Relaxed structures: AuSn2Bi

Films of AuSn2Bi with (11-20) faces were cut to different thicknesses. Each has the bulk's composition, and bare surfaces. Indices refer to the conventional cell of the ordered crystal (R-3m). The in-plane lattice was held at the bulk's, and all atoms relaxed.

AuSn2Bi (R-3m), relaxed in r2SCAN (VASP):
{"group": "R-3m", "cell": {"a": 4.291, "c": 20.185}, "sites": [["Au", "3a", 0, 0, 0], ["Bi", "3b", 0, 0, 0.5], ["Sn", "6c", 0, 0, 0.2641]]}

AuSn2Bi (R-3m), relaxed in PBEsol (VASP):
{"group": "R-3m", "cell": {"a": 4.234, "c": 20.237}, "sites": [["Au", "3a", 0, 0, 0], ["Bi", "3b", 0, 0, 0.5], ["Sn", "6c", 0, 0, 0.2648]]}

The (11-20) surface of AuSn2Bi (R-3m), 4.2 Å film, relaxed in r2SCAN (VASP):
8
Lattice="7.1699 -0.0343 0 -2.5346 6.9867 0 0 0 15.1176" pbc="T T F"
Bi 3.585 -0.017 5.889
Au -1.267 3.493 6.696
Sn 1.125 2.006 6.919
Sn 3.51 4.947 6.919
Sn 4.777 1.453 8.199
Sn -0.142 5.499 8.199
Au 0 0 8.422
Bi 2.318 3.476 9.228

The (11-20) surface of AuSn2Bi (R-3m), 4.2 Å film, relaxed in PBEsol (VASP):
8
Lattice="7.1719 0.0011 0 -2.5013 6.8949 0 0 0 15.1176" pbc="T T F"
Bi 3.586 0.001 5.866
Au -1.251 3.447 6.718
Sn 1.155 2.001 6.934
Sn 3.516 4.895 6.934
Sn 4.767 1.448 8.183
Sn -0.096 5.448 8.183
Au 0 0 8.399
Bi 2.335 3.448 9.252

The (11-20) surface of AuSn2Bi (R-3m), 6.4 Å film, relaxed in r2SCAN (VASP):
12
Lattice="7.1699 -0.0343 0 -2.5346 6.9867 0 0 0 17.2352" pbc="T T F"
Bi 3.585 -0.017 6.316
Sn 0.856 1.701 6.674
Sn 3.779 5.251 6.674
Au -1.267 3.493 6.776
Au 0 0 8.618
Sn 4.805 1.548 8.618
Bi 2.318 3.476 8.618
Sn -0.169 5.404 8.618
Au -1.267 3.493 10.459
Sn 0.856 1.701 10.562
Sn 3.779 5.251 10.562
Bi 3.585 -0.017 10.919

The (11-20) surface of AuSn2Bi (R-3m), 6.4 Å film, relaxed in PBEsol (VASP):
12
Lattice="7.1719 0.0011 0 -2.5013 6.8949 0 0 0 17.2352" pbc="T T F"
Bi 3.586 0.001 6.308
Sn 0.872 1.681 6.681
Sn 3.799 5.215 6.681
Au -1.251 3.447 6.863
Au 0 0 8.618
Sn 4.813 1.518 8.618
Bi 2.335 3.448 8.618
Sn -0.142 5.378 8.618
Au -1.251 3.447 10.373
Sn 0.872 1.681 10.555
Sn 3.799 5.215 10.555
Bi 3.586 0.001 10.927

The (11-20) surface of AuSn2Bi (R-3m), 8.5 Å film, relaxed in r2SCAN (VASP):
16
Lattice="7.1699 -0.0343 0 -2.5346 6.9867 0 0 0 19.3528" pbc="T T F"
Bi 3.585 -0.017 6.258
Sn 0.692 1.486 6.637
Sn 3.944 5.467 6.637
Au -1.267 3.493 6.725
Bi 2.318 3.476 8.33
Sn 4.843 1.565 8.485
Sn -0.207 5.387 8.485
Au 0 0 8.918
Au -1.267 3.493 10.435
Sn 1.06 1.894 10.867
Sn 3.575 5.059 10.867
Bi 3.585 -0.017 11.022
Au 0 0 12.627
Sn 5.211 1.973 12.716
Sn -0.576 4.979 12.716
Bi 2.318 3.476 13.095

The (11-20) surface of AuSn2Bi (R-3m), 8.5 Å film, relaxed in PBEsol (VASP):
16
Lattice="7.1719 0.0011 0 -2.5013 6.8949 0 0 0 19.3528" pbc="T T F"
Bi 3.586 0.001 6.428
Sn 0.583 1.417 6.576
Sn 4.087 5.479 6.576
Au -1.251 3.447 7.006
Bi 2.335 3.448 8.12
Sn 4.806 1.512 8.695
Sn -0.136 5.384 8.695
Au 0 0 8.934
Au -1.251 3.447 10.419
Sn 1.115 1.937 10.658
Sn 3.556 4.959 10.658
Bi 3.586 0.001 11.233
Au 0 0 12.347
Sn 5.338 2.032 12.776
Sn -0.667 4.864 12.776
Bi 2.335 3.448 12.925
